Relaxed structures: LaScAl2O6

In LaScAl2O6, every Sc atom was replaced by Y or Lu. Each began in the structure of LaScAl2O6, and the atoms and the lattice relaxed within its symmetry.

LaLuAl2O6 (Imm2), held on the lattice of LaScAl2O6, relaxed in PBE (VASP):
{"group": "Imm2", "cell": {"a": 5.347, "b": 7.487, "c": 5.26}, "sites": [["Al", "4d", 0, 0.2506, 0.4994], ["La", "2b", 0, 0.5, 0.0032], ["Lu", "2a", 0, 0, 0.9761], ["O", "2a", 0, 0, 0.3988], ["O", "2b", 0, 0.5, 0.5636], ["O", "8e", 0.2366, 0.2045, 0.7649]]}
